Crystal record: LuNbSe4 (C2/c)

LuNbSe4 was modelled from LuNbO4 (C2/c) by replacing O by Se.

We optimised the atoms and lattice with plane-wave r2SCAN in VASP, keeping the symmetry. We then ran the hybrid HSE06 (VASP) on the result. For comparison we relaxed it with PBEsol (VASP) and the machine-learned potential SevenNet-0.

Computing times, on virtual CPUs of a shared Intel Xeon server
Method | k-points | One run
r2SCAN (VASP) | 6×6×7 | not given
r2SCAN (GPAW) | 6×6×7 | 41 min on 8 CPUs
PBEsol (VASP) | 6×6×7 | not given
r2SCAN-L (VASP) | 6×6×7 | not given
HSE06 (VASP) | 3×3×4 | not given
SevenNet-0 | n/a | under 1 s on 1 CPU
PBEsol+DMFT (w2dynamics) | 6×6×6 | not given
One run is the wall time to compute the 12-atom cell from scratch, at fixed geometry with those k-points, plus any analysis of its bands, orbitals and charges, which differs between methods. DMFT's k-points and times are for primitive cells, which can have fewer atoms, and one run covers its bands and all the iterations of its loop.

The density of states is a broadened average over interpolated bands, and can be 20% or more from the value at the Fermi level itself.

Property | Method and value
Band gap (eV) | r2SCAN gives 0.04, HSE06 gives 0.31, PBEsol gives 0.00
Formation energy (eV/atom) | r2SCAN gives −1.232, PBEsol gives −1.042, SevenNet-0 gives −1.042
Volume per atom (Å³) | r2SCAN gives 24.22, PBEsol gives 23.23, SevenNet-0 gives 24.42
Bulk modulus (GPa) | SevenNet-0 gives 51
Density of states within 0.4 eV of E_F (states/eV per atom) | PBEsol gives 0.19

Dynamical mean-field theory (PBEsol+DMFT in w2dynamics; U = 3 eV and J = 0.48 eV on Nb d; a static U of 3 eV on Se p; no 4f states) describes the paramagnet at 600 K. Such results depend on U and J, and some true Mott insulators stay metals. The paramagnet is a semimetal, or has a gap too narrow to survive at this temperature. It has no large unscreened d moment.

At 0 K, SevenNet-0 finds no imaginary vibration in a supercell of 24 atoms.

The crystal is monoclinic, C2/c (No. 15), with a = 8.076 Å, b = 14.017 Å, c = 6.410 Å, β = 126.8°. Its sites are Se 8f (0.127, 0.2904, 0.112), 8f (0.239, 0.0348, 0.258); Nb 4e (0, 0.4150, 1/4); Lu 4e (0, 0.1282, 3/4).